Trigonal Mn2STe from first principles

The starting structure is that of MnTe (P6_3/mmc), with half of the Te replaced by S in one ordered arrangement.

Structure relaxed by PBE in the program VASP. Also run on that structure: SCAN (GPAW). Relaxed separately: the machine-learned potential MACE-MPA-0.

Computing times, on virtual CPUs of a shared server
Method | k-points | One run
PBE (VASP) | 11×11×6 | not given
SCAN (GPAW) | 11×11×6 | 1.9 min on 8 CPUs
HSE06 (VASP) | 6×6×3 | not given
MACE-MPA-0 | n/a | under 1 s on 1 CPU
One run is the wall time to compute the 4-atom cell from scratch, at fixed geometry with those k-points, plus any analysis of its bands, orbitals and charges, which differs between methods.

To within 0.02 Å, the relaxed crystal has the higher symmetry P-6m2. In a test of crystals so near a higher symmetry, about one in twenty had stopped over 1 meV per atom short of its minimum. The density of states is a broadened average over interpolated bands, and can be 20% or more from the value at the Fermi level itself. The orbitals' densities at the program's own Fermi level add up to more than the PBE density of states. Two such values in three are over 10% too low, and some by half. Spin-orbit coupling is left out of the properties listed below, though the crystal holds Te. The formation energy's elemental references include antiferromagnetic fcc Mn and the S8 molecule. Bulk Mn2STe was computed with one antiparallel order, which can lower its symmetry. At its relaxed geometry under PBE, the parallel order ends about 205 meV per magnetic atom higher, and no other order was tried.

Property | Method and value
Band gap (eV) | PBE gives 0.00, SCAN gives 0.15
Formation energy (eV/atom) | PBE gives −0.323, MACE-MPA-0 gives −0.285
Volume per atom (Å³) | PBE gives 19.61, MACE-MPA-0 gives 20.11
Bulk modulus (GPa) | MACE-MPA-0 gives 33
Density of states at E_F (states/eV per atom) | PBE gives 0.14

It has no band gap in PBE, and the states at the Fermi level are mainly Mn d. In GPAW, PBE gives a formation energy of −0.282 eV/atom.

At 0 K, MACE-MPA-0 finds no imaginary vibration in a supercell of 32 atoms.

data_Mn2STe
_symmetry_space_group_name_H-M 'P3m1'
_symmetry_Int_Tables_number 156
_cell_length_a 3.774
_cell_length_b 3.774
_cell_length_c 6.359
_cell_angle_alpha 90
_cell_angle_beta 90
_cell_angle_gamma 120
loop_
_atom_site_label
_atom_site_fract_x
_atom_site_fract_y
_atom_site_fract_z
S1 0.6667 0.3333 0.5
Mn1 0 0 0.718
Mn2 0 0 0.282
Te1 0.3333 0.6667 0.9999